Relaxed structures: Co2Ni2SiGe

In Co2Ni2SiGe, every Ni atom was replaced by Pd or Pt. Each began in the structure of Co2Ni2SiGe, and the atoms and the lattice relaxed within its symmetry.

Co2Pd2SiGe (P3m1), held on the lattice of Co2Ni2SiGe, relaxed in PBEsol (VASP):
{"group": "P3m1", "cell": {"a": 3.9, "c": 4.937}, "sites": [["Co", "1b", "1/3", "2/3", 0.9993], ["Co", "1c", "2/3", "1/3", 0.261], ["Ge", "1c", "2/3", "1/3", 0.8081], ["Pd", "1a", 0, 0, 0.7288], ["Pd", "1b", "1/3", "2/3", 0.4812], ["Si", "1a", 0, 0, 0.2216]]}
